Relaxed structures: C13H10N4O5

Biaxial strain was applied to C13H10N4O5 in the (010) plane. Positive strain is tensile. The atoms and the rest of the lattice relaxed, so that the only stress is the imposed one.

C13H10N4O5 (C2), relaxed in HSE06+D3 (VASP):
{"group": "C2", "cell": {"a": 20.794, "b": 4.68, "c": 6.72, "beta": 105.84}, "sites": [["C", "2a", 0, 0.9127, 0], ["C", "4c", 0.0832, 0.7719, 0.7085], ["C", "4c", 0.0962, 0.9844, 0.8589], ["C", "4c", 0.1306, 0.7206, 0.603], ["C", "4c", 0.1572, 0.1294, 0.9039], ["C", "4c", 0.1909, 0.865, 0.6426], ["C", "4c", 0.2038, 0.0701, 0.7968], ["H", "4c", 0.0369, 0.6535, 0.6701], ["H", "4c", 0.0493, 0.2846, 0.9942], ["H", "4c", 0.167, 0.2907, 0.0235], ["H", "4c", 0.2265, 0.8172, 0.5567], ["H", "4c", 0.2494, 0.6862, 0.1668], ["N", "4c", 0.049, 0.0741, 0.9574], ["N", "4c", 0.1154, 0.5083, 0.4387], ["O", "2a", 0, 0.6486, 0], ["O", "4c", 0.0658, 0.3592, 0.4184], ["O", "4c", 0.1534, 0.4902, 0.3276]]}

C13H10N4O5 (C2), -3% biaxial strain in the (010) plane, relaxed in HSE06+D3 (VASP):
{"group": "C2", "cell": {"a": 20.167, "b": 4.808, "c": 6.521, "beta": 105.89}, "sites": [["C", "2a", 0, 0.9185, 0], ["C", "4c", 0.0843, 0.7729, 0.706], ["C", "4c", 0.0984, 0.9871, 0.8545], ["C", "4c", 0.1317, 0.7195, 0.593], ["C", "4c", 0.1605, 0.1314, 0.8919], ["C", "4c", 0.1933, 0.8625, 0.6249], ["C", "4c", 0.2074, 0.0689, 0.7786], ["H", "4c", 0.0372, 0.6545, 0.674], ["H", "4c", 0.0521, 0.2797, 0.9992], ["H", "4c", 0.1712, 0.2946, 0.0102], ["H", "4c", 0.2291, 0.8125, 0.5341], ["H", "4c", 0.2447, 0.6832, 0.1896], ["N", "4c", 0.0507, 0.0762, 0.9579], ["N", "4c", 0.1146, 0.5066, 0.4292], ["O", "2a", 0, 0.6617, 0], ["O", "4c", 0.0648, 0.3576, 0.4195], ["O", "4c", 0.151, 0.4884, 0.3067]]}

C13H10N4O5 (C2), -3% biaxial strain in the (010) plane, relaxed in rVV10 (our DFT code):
{"group": "C2", "cell": {"a": 19.861, "b": 4.853, "c": 6.495, "beta": 107.9}, "sites": [["C", "2a", 0, 0.9123, 0], ["C", "4c", 0.0851, 0.7677, 0.7083], ["C", "4c", 0.1002, 0.9857, 0.8569], ["C", "4c", 0.1318, 0.7193, 0.5903], ["C", "4c", 0.1631, 0.1374, 0.8908], ["C", "4c", 0.194, 0.8696, 0.6184], ["C", "4c", 0.2094, 0.0786, 0.7734], ["H", "4c", 0.0376, 0.6434, 0.6795], ["H", "4c", 0.0561, 0.2718, 0.0141], ["H", "4c", 0.1746, 0.303, 0.009], ["H", "4c", 0.2292, 0.8226, 0.5245], ["H", "4c", 0.242, 0.6973, 0.1969], ["N", "4c", 0.0527, 0.0709, 0.9636], ["N", "4c", 0.1131, 0.5023, 0.4253], ["O", "2a", 0, 0.6554, 0], ["O", "4c", 0.0629, 0.3463, 0.4188], ["O", "4c", 0.1485, 0.4863, 0.2963]]}

C13H10N4O5 (C2), -3% biaxial strain in the (010) plane, relaxed in r2SCAN+D3(BJ) (our DFT code):
{"group": "C2", "cell": {"a": 19.808, "b": 4.858, "c": 6.436, "beta": 107.8}, "sites": [["C", "2a", 0, 0.9151, 0], ["C", "4c", 0.0848, 0.7687, 0.7085], ["C", "4c", 0.0996, 0.9865, 0.8562], ["C", "4c", 0.1317, 0.719, 0.5918], ["C", "4c", 0.1622, 0.1369, 0.8898], ["C", "4c", 0.1938, 0.867, 0.6199], ["C", "4c", 0.2088, 0.0763, 0.7738], ["H", "4c", 0.0375, 0.6458, 0.6794], ["H", "4c", 0.0553, 0.2717, 0.0113], ["H", "4c", 0.1734, 0.3029, 0.0068], ["H", "4c", 0.2292, 0.818, 0.5271], ["H", "4c", 0.2428, 0.6939, 0.1963], ["N", "4c", 0.0522, 0.0724, 0.9622], ["N", "4c", 0.1134, 0.5027, 0.4273], ["O", "2a", 0, 0.6615, 0], ["O", "4c", 0.0632, 0.3522, 0.4194], ["O", "4c", 0.1492, 0.4839, 0.302]]}

C13H10N4O5 (C2), -3% biaxial strain in the (010) plane, relaxed in r2SCAN+D3(BJ)-ATM (our DFT code):
{"group": "C2", "cell": {"a": 19.912, "b": 4.86, "c": 6.453, "beta": 107.35}, "sites": [["C", "2a", 0, 0.916, 0], ["C", "4c", 0.0846, 0.7698, 0.7081], ["C", "4c", 0.0993, 0.9868, 0.8557], ["C", "4c", 0.1317, 0.7191, 0.5922], ["C", "4c", 0.1617, 0.1359, 0.8897], ["C", "4c", 0.1936, 0.8657, 0.6209], ["C", "4c", 0.2083, 0.0745, 0.7743], ["H", "4c", 0.0374, 0.6482, 0.6786], ["H", "4c", 0.0549, 0.2724, 0.0101], ["H", "4c", 0.1727, 0.3013, 0.0066], ["H", "4c", 0.229, 0.8162, 0.5285], ["H", "4c", 0.2434, 0.691, 0.1956], ["N", "4c", 0.0519, 0.0732, 0.9613], ["N", "4c", 0.1136, 0.5037, 0.4279], ["O", "2a", 0, 0.6625, 0], ["O", "4c", 0.0635, 0.3542, 0.4196], ["O", "4c", 0.1496, 0.4846, 0.3032]]}

C13H10N4O5 (C2), -1.5% biaxial strain in the (010) plane, relaxed in HSE06+D3 (VASP):
{"group": "C2", "cell": {"a": 20.479, "b": 4.734, "c": 6.622, "beta": 105.89}, "sites": [["C", "2a", 0, 0.9156, 0], ["C", "4c", 0.0836, 0.7722, 0.7065], ["C", "4c", 0.0972, 0.986, 0.856], ["C", "4c", 0.1311, 0.7199, 0.5973], ["C", "4c", 0.1588, 0.131, 0.8973], ["C", "4c", 0.192, 0.8638, 0.6333], ["C", "4c", 0.2056, 0.07, 0.7873], ["H", "4c", 0.0369, 0.6536, 0.671], ["H", "4c", 0.0505, 0.2831, 0.9954], ["H", "4c", 0.169, 0.2936, 0.0164], ["H", "4c", 0.2277, 0.8148, 0.545], ["H", "4c", 0.247, 0.6855, 0.1786], ["N", "4c", 0.0498, 0.0754, 0.9571], ["N", "4c", 0.115, 0.5066, 0.4334], ["O", "2a", 0, 0.6546, 0], ["O", "4c", 0.0652, 0.3576, 0.4179], ["O", "4c", 0.1524, 0.4876, 0.3174]]}

C13H10N4O5 (C2), -1.5% biaxial strain in the (010) plane, relaxed in rVV10 (our DFT code):
{"group": "C2", "cell": {"a": 20.169, "b": 4.772, "c": 6.595, "beta": 107.9}, "sites": [["C", "2a", 0, 0.9096, 0], ["C", "4c", 0.0843, 0.7668, 0.7083], ["C", "4c", 0.099, 0.9847, 0.8581], ["C", "4c", 0.1312, 0.7193, 0.5944], ["C", "4c", 0.1614, 0.1374, 0.8961], ["C", "4c", 0.1928, 0.8709, 0.6268], ["C", "4c", 0.2077, 0.08, 0.7821], ["H", "4c", 0.0372, 0.6418, 0.676], ["H", "4c", 0.0542, 0.2761, 0.0091], ["H", "4c", 0.1726, 0.3025, 0.0153], ["H", "4c", 0.228, 0.8247, 0.5354], ["H", "4c", 0.2442, 0.7003, 0.186], ["N", "4c", 0.0517, 0.0705, 0.9624], ["N", "4c", 0.1137, 0.5016, 0.4292], ["O", "2a", 0, 0.6483, 0], ["O", "4c", 0.0633, 0.3451, 0.4164], ["O", "4c", 0.1502, 0.4853, 0.307]]}

C13H10N4O5 (C2), -1.5% biaxial strain in the (010) plane, relaxed in r2SCAN+D3(BJ) (our DFT code):
{"group": "C2", "cell": {"a": 20.115, "b": 4.782, "c": 6.536, "beta": 107.8}, "sites": [["C", "2a", 0, 0.9126, 0], ["C", "4c", 0.0841, 0.7676, 0.7091], ["C", "4c", 0.0985, 0.9855, 0.8577], ["C", "4c", 0.1311, 0.7188, 0.5962], ["C", "4c", 0.1606, 0.137, 0.895], ["C", "4c", 0.1926, 0.8681, 0.6282], ["C", "4c", 0.207, 0.0777, 0.7821], ["H", "4c", 0.0371, 0.644, 0.6768], ["H", "4c", 0.0537, 0.2755, 0.0072], ["H", "4c", 0.1714, 0.3028, 0.0127], ["H", "4c", 0.2278, 0.8202, 0.5375], ["H", "4c", 0.2451, 0.697, 0.186], ["N", "4c", 0.0513, 0.072, 0.9613], ["N", "4c", 0.1138, 0.502, 0.4315], ["O", "2a", 0, 0.6548, 0], ["O", "4c", 0.0637, 0.3505, 0.4183], ["O", "4c", 0.1505, 0.4835, 0.3121]]}

C13H10N4O5 (C2), -1.5% biaxial strain in the (010) plane, relaxed in r2SCAN+D3(BJ)-ATM (our DFT code):
{"group": "C2", "cell": {"a": 20.22, "b": 4.786, "c": 6.553, "beta": 107.35}, "sites": [["C", "2a", 0, 0.9135, 0], ["C", "4c", 0.084, 0.7688, 0.7091], ["C", "4c", 0.0982, 0.9859, 0.8575], ["C", "4c", 0.1311, 0.7191, 0.597], ["C", "4c", 0.1601, 0.1359, 0.8952], ["C", "4c", 0.1924, 0.8668, 0.6296], ["C", "4c", 0.2066, 0.0758, 0.7831], ["H", "4c", 0.0372, 0.6466, 0.6763], ["H", "4c", 0.0533, 0.2762, 0.0063], ["H", "4c", 0.1707, 0.3011, 0.0128], ["H", "4c", 0.2277, 0.8183, 0.5395], ["H", "4c", 0.2457, 0.6938, 0.1848], ["N", "4c", 0.051, 0.0729, 0.9606], ["N", "4c", 0.114, 0.5032, 0.4324], ["O", "2a", 0, 0.6559, 0], ["O", "4c", 0.064, 0.3528, 0.4188], ["O", "4c", 0.1508, 0.4842, 0.3136]]}

C13H10N4O5 (C2), +1.5% biaxial strain in the (010) plane, relaxed in HSE06+D3 (VASP):
{"group": "C2", "cell": {"a": 21.103, "b": 4.633, "c": 6.823, "beta": 105.89}, "sites": [["C", "2a", 0, 0.9111, 0], ["C", "4c", 0.0824, 0.7722, 0.7104], ["C", "4c", 0.0951, 0.9835, 0.8611], ["C", "4c", 0.1298, 0.7212, 0.6085], ["C", "4c", 0.1555, 0.128, 0.9094], ["C", "4c", 0.1895, 0.8653, 0.6517], ["C", "4c", 0.202, 0.0696, 0.8056], ["H", "4c", 0.0365, 0.6546, 0.6691], ["H", "4c", 0.0481, 0.2871, 0.9919], ["H", "4c", 0.165, 0.2884, 0.0292], ["H", "4c", 0.225, 0.8183, 0.5682], ["H", "4c", 0.2483, 0.1856, 0.8444], ["N", "4c", 0.0482, 0.0738, 0.957], ["N", "4c", 0.1154, 0.5092, 0.4446], ["O", "2a", 0, 0.6443, 0], ["O", "4c", 0.0658, 0.3622, 0.4192], ["O", "4c", 0.1541, 0.4892, 0.3396]]}

C13H10N4O5 (C2), +1.5% biaxial strain in the (010) plane, relaxed in rVV10 (our DFT code):
{"group": "C2", "cell": {"a": 20.783, "b": 4.66, "c": 6.796, "beta": 107.9}, "sites": [["C", "2a", 0, 0.9052, 0], ["C", "4c", 0.083, 0.7663, 0.7112], ["C", "4c", 0.0968, 0.9822, 0.8625], ["C", "4c", 0.13, 0.7204, 0.6051], ["C", "4c", 0.1582, 0.1349, 0.9083], ["C", "4c", 0.1907, 0.8725, 0.6457], ["C", "4c", 0.2044, 0.0801, 0.801], ["H", "4c", 0.0365, 0.642, 0.6722], ["H", "4c", 0.0513, 0.2815, 0.0028], ["H", "4c", 0.1687, 0.2978, 0.0288], ["H", "4c", 0.2258, 0.8285, 0.5596], ["H", "4c", 0.2485, 0.7015, 0.1618], ["N", "4c", 0.05, 0.0691, 0.9617], ["N", "4c", 0.1144, 0.5035, 0.4396], ["O", "2a", 0, 0.6373, 0], ["O", "4c", 0.064, 0.3477, 0.4164], ["O", "4c", 0.1525, 0.4866, 0.3291]]}

C13H10N4O5 (C2), +1.5% biaxial strain in the (010) plane, relaxed in r2SCAN+D3(BJ) (our DFT code):
{"group": "C2", "cell": {"a": 20.727, "b": 4.672, "c": 6.735, "beta": 107.8}, "sites": [["C", "2a", 0, 0.9088, 0], ["C", "4c", 0.0827, 0.7671, 0.7127], ["C", "4c", 0.0963, 0.9836, 0.8623], ["C", "4c", 0.1297, 0.7193, 0.6073], ["C", "4c", 0.1573, 0.1353, 0.9068], ["C", "4c", 0.1901, 0.8694, 0.6467], ["C", "4c", 0.2036, 0.0781, 0.8002], ["H", "4c", 0.0365, 0.6439, 0.6743], ["H", "4c", 0.051, 0.2812, 0.0017], ["H", "4c", 0.1675, 0.2996, 0.0254], ["H", "4c", 0.2252, 0.8232, 0.5609], ["H", "4c", 0.2496, 0.6986, 0.1634], ["N", "4c", 0.0496, 0.0714, 0.9607], ["N", "4c", 0.1141, 0.5028, 0.4427], ["O", "2a", 0, 0.6447, 0], ["O", "4c", 0.0642, 0.3515, 0.4203], ["O", "4c", 0.152, 0.484, 0.3337]]}

C13H10N4O5 (C2), +1.5% biaxial strain in the (010) plane, relaxed in r2SCAN+D3(BJ)-ATM (our DFT code):
{"group": "C2", "cell": {"a": 20.836, "b": 4.677, "c": 6.753, "beta": 107.35}, "sites": [["C", "2a", 0, 0.9095, 0], ["C", "4c", 0.0827, 0.7682, 0.7129], ["C", "4c", 0.096, 0.9839, 0.8623], ["C", "4c", 0.1298, 0.7196, 0.6082], ["C", "4c", 0.1568, 0.1342, 0.9071], ["C", "4c", 0.1899, 0.8682, 0.648], ["C", "4c", 0.2031, 0.0762, 0.8012], ["H", "4c", 0.0366, 0.6464, 0.6742], ["H", "4c", 0.0506, 0.2816, 0.0009], ["H", "4c", 0.1668, 0.2978, 0.0255], ["H", "4c", 0.225, 0.8216, 0.5627], ["H", "4c", 0.2497, 0.1956, 0.8378], ["N", "4c", 0.0493, 0.072, 0.9602], ["N", "4c", 0.1144, 0.504, 0.4439], ["O", "2a", 0, 0.6457, 0], ["O", "4c", 0.0646, 0.3542, 0.4211], ["O", "4c", 0.1523, 0.4848, 0.3356]]}

C13H10N4O5 (C2), +3% biaxial strain in the (010) plane, relaxed in HSE06+D3 (VASP):
{"group": "C2", "cell": {"a": 21.415, "b": 4.598, "c": 6.924, "beta": 105.89}, "sites": [["C", "2a", 0, 0.9063, 0], ["C", "4c", 0.082, 0.7715, 0.7131], ["C", "4c", 0.0941, 0.9807, 0.8641], ["C", "4c", 0.1291, 0.7229, 0.6137], ["C", "4c", 0.1538, 0.1256, 0.9151], ["C", "4c", 0.188, 0.8681, 0.6594], ["C", "4c", 0.1999, 0.0701, 0.8134], ["H", "4c", 0.0366, 0.6536, 0.6697], ["H", "4c", 0.0473, 0.2852, 0.9922], ["H", "4c", 0.163, 0.2841, 0.0352], ["H", "4c", 0.2231, 0.8239, 0.5771], ["H", "4c", 0.2456, 0.1869, 0.854], ["N", "4c", 0.0476, 0.0702, 0.9581], ["N", "4c", 0.1155, 0.5124, 0.45], ["O", "2a", 0, 0.6375, 0], ["O", "4c", 0.0661, 0.366, 0.4208], ["O", "4c", 0.1544, 0.4928, 0.3492]]}

C13H10N4O5 (C2), +3% biaxial strain in the (010) plane, relaxed in rVV10 (our DFT code):
{"group": "C2", "cell": {"a": 21.09, "b": 4.62, "c": 6.897, "beta": 107.9}, "sites": [["C", "2a", 0, 0.9034, 0], ["C", "4c", 0.0824, 0.7665, 0.7134], ["C", "4c", 0.0957, 0.9809, 0.865], ["C", "4c", 0.1293, 0.7212, 0.6109], ["C", "4c", 0.1566, 0.133, 0.9141], ["C", "4c", 0.1894, 0.8731, 0.6548], ["C", "4c", 0.2026, 0.0794, 0.8099], ["H", "4c", 0.0362, 0.6431, 0.6718], ["H", "4c", 0.0502, 0.2831, 0.0009], ["H", "4c", 0.1668, 0.2945, 0.0349], ["H", "4c", 0.2244, 0.8301, 0.5711], ["H", "4c", 0.2492, 0.2006, 0.8493], ["N", "4c", 0.0493, 0.0684, 0.9617], ["N", "4c", 0.1143, 0.5052, 0.4455], ["O", "2a", 0, 0.6332, 0], ["O", "4c", 0.064, 0.351, 0.4179], ["O", "4c", 0.153, 0.4875, 0.3402]]}

C13H10N4O5 (C2), +3% biaxial strain in the (010) plane, relaxed in r2SCAN+D3(BJ) (our DFT code):
{"group": "C2", "cell": {"a": 21.034, "b": 4.632, "c": 6.834, "beta": 107.8}, "sites": [["C", "2a", 0, 0.9074, 0], ["C", "4c", 0.082, 0.7674, 0.7151], ["C", "4c", 0.0952, 0.9827, 0.8649], ["C", "4c", 0.1289, 0.7198, 0.6131], ["C", "4c", 0.1557, 0.1339, 0.9124], ["C", "4c", 0.1887, 0.8697, 0.6555], ["C", "4c", 0.2017, 0.0775, 0.8087], ["H", "4c", 0.0361, 0.645, 0.6742], ["H", "4c", 0.0498, 0.2834, 0.9998], ["H", "4c", 0.1656, 0.2971, 0.0311], ["H", "4c", 0.2236, 0.8242, 0.5718], ["H", "4c", 0.248, 0.1979, 0.8472], ["N", "4c", 0.0488, 0.0711, 0.9609], ["N", "4c", 0.1139, 0.5038, 0.4489], ["O", "2a", 0, 0.641, 0], ["O", "4c", 0.0641, 0.3536, 0.4228], ["O", "4c", 0.1521, 0.4846, 0.3445]]}

C13H10N4O5 (C2), +3% biaxial strain in the (010) plane, relaxed in r2SCAN+D3(BJ)-ATM (our DFT code):
{"group": "C2", "cell": {"a": 21.143, "b": 4.637, "c": 6.853, "beta": 107.35}, "sites": [["C", "2a", 0, 0.9082, 0], ["C", "4c", 0.082, 0.7684, 0.7157], ["C", "4c", 0.095, 0.983, 0.8651], ["C", "4c", 0.1289, 0.72, 0.6143], ["C", "4c", 0.1552, 0.1327, 0.9129], ["C", "4c", 0.1885, 0.8685, 0.657], ["C", "4c", 0.2012, 0.0756, 0.8098], ["H", "4c", 0.0363, 0.6475, 0.6745], ["H", "4c", 0.0495, 0.2837, 0.9993], ["H", "4c", 0.1649, 0.2954, 0.0314], ["H", "4c", 0.2234, 0.8226, 0.5738], ["H", "4c", 0.2473, 0.1949, 0.8484], ["N", "4c", 0.0486, 0.0718, 0.9606], ["N", "4c", 0.1142, 0.5051, 0.4504], ["O", "2a", 0, 0.6421, 0], ["O", "4c", 0.0645, 0.3563, 0.4239], ["O", "4c", 0.1524, 0.4854, 0.3466]]}

C13H10N4O5 (C2), +3% biaxial strain in the (010) plane, other dimensions held, relaxed in HSE06+D3 (VASP):
{"group": "C2", "cell": {"a": 21.415, "b": 4.68, "c": 6.924, "beta": 105.89}, "sites": [["C", "2a", 0, 0.907, 0], ["C", "4c", 0.082, 0.7732, 0.7137], ["C", "4c", 0.0939, 0.981, 0.8632], ["C", "4c", 0.1293, 0.7238, 0.6151], ["C", "4c", 0.1535, 0.1245, 0.9134], ["C", "4c", 0.1881, 0.867, 0.6603], ["C", "4c", 0.1998, 0.0681, 0.8126], ["H", "4c", 0.0368, 0.6568, 0.6709], ["H", "4c", 0.0473, 0.2801, 0.9916], ["H", "4c", 0.1625, 0.2822, 0.0323], ["H", "4c", 0.2235, 0.8218, 0.5791], ["H", "4c", 0.2454, 0.1833, 0.8527], ["N", "4c", 0.0473, 0.0692, 0.9567], ["N", "4c", 0.1159, 0.5148, 0.4525], ["O", "2a", 0, 0.6431, 0], ["O", "4c", 0.0666, 0.3707, 0.4237], ["O", "4c", 0.1549, 0.4945, 0.3521]]}

C13H10N4O5 (C2), +3% biaxial strain in the (010) plane, other dimensions held, relaxed in rVV10 (our DFT code):
{"group": "C2", "cell": {"a": 21.09, "b": 4.711, "c": 6.897, "beta": 107.9}, "sites": [["C", "2a", 0, 0.9042, 0], ["C", "4c", 0.0826, 0.7683, 0.7147], ["C", "4c", 0.0956, 0.9813, 0.8644], ["C", "4c", 0.1298, 0.722, 0.6132], ["C", "4c", 0.1563, 0.132, 0.9126], ["C", "4c", 0.1897, 0.8722, 0.6563], ["C", "4c", 0.2025, 0.0776, 0.8093], ["H", "4c", 0.0366, 0.6464, 0.6737], ["H", "4c", 0.0501, 0.2775, 0.0004], ["H", "4c", 0.1662, 0.2924, 0.0319], ["H", "4c", 0.2249, 0.8288, 0.5735], ["H", "4c", 0.249, 0.1975, 0.848], ["N", "4c", 0.049, 0.0673, 0.9604], ["N", "4c", 0.1151, 0.5072, 0.4494], ["O", "2a", 0, 0.6393, 0], ["O", "4c", 0.0646, 0.357, 0.4214], ["O", "4c", 0.1543, 0.4867, 0.3458]]}

C13H10N4O5 (C2), +3% biaxial strain in the (010) plane, other dimensions held, relaxed in r2SCAN+D3(BJ) (our DFT code):
{"group": "C2", "cell": {"a": 21.034, "b": 4.721, "c": 6.834, "beta": 107.8}, "sites": [["C", "2a", 0, 0.9068, 0], ["C", "4c", 0.0822, 0.7689, 0.7161], ["C", "4c", 0.0951, 0.9823, 0.8643], ["C", "4c", 0.1292, 0.7212, 0.6146], ["C", "4c", 0.1554, 0.1321, 0.9108], ["C", "4c", 0.1888, 0.8696, 0.6562], ["C", "4c", 0.2015, 0.0758, 0.8077], ["H", "4c", 0.0364, 0.6479, 0.676], ["H", "4c", 0.0499, 0.2762, 0.0004], ["H", "4c", 0.1651, 0.2939, 0.0285], ["H", "4c", 0.2238, 0.8243, 0.5731], ["H", "4c", 0.2477, 0.1949, 0.8454], ["N", "4c", 0.0486, 0.0687, 0.96], ["N", "4c", 0.1145, 0.5072, 0.4516], ["O", "2a", 0, 0.6457, 0], ["O", "4c", 0.0647, 0.3601, 0.4256], ["O", "4c", 0.1529, 0.4865, 0.3481]]}

C13H10N4O5 (C2), +3% biaxial strain in the (010) plane, other dimensions held, relaxed in r2SCAN+D3(BJ)-ATM (our DFT code):
{"group": "C2", "cell": {"a": 21.143, "b": 4.724, "c": 6.853, "beta": 107.35}, "sites": [["C", "2a", 0, 0.9069, 0], ["C", "4c", 0.0822, 0.7695, 0.7163], ["C", "4c", 0.0948, 0.9822, 0.8643], ["C", "4c", 0.1292, 0.7215, 0.6152], ["C", "4c", 0.1548, 0.1312, 0.9108], ["C", "4c", 0.1885, 0.869, 0.6569], ["C", "4c", 0.2009, 0.0746, 0.8081], ["H", "4c", 0.0366, 0.6493, 0.6762], ["H", "4c", 0.0496, 0.2762, 0.9999], ["H", "4c", 0.1643, 0.2925, 0.0282], ["H", "4c", 0.2235, 0.8236, 0.574], ["H", "4c", 0.2468, 0.193, 0.8458], ["N", "4c", 0.0484, 0.0688, 0.9597], ["N", "4c", 0.1147, 0.5083, 0.4525], ["O", "2a", 0, 0.6459, 0], ["O", "4c", 0.065, 0.3623, 0.4262], ["O", "4c", 0.1531, 0.4874, 0.3494]]}
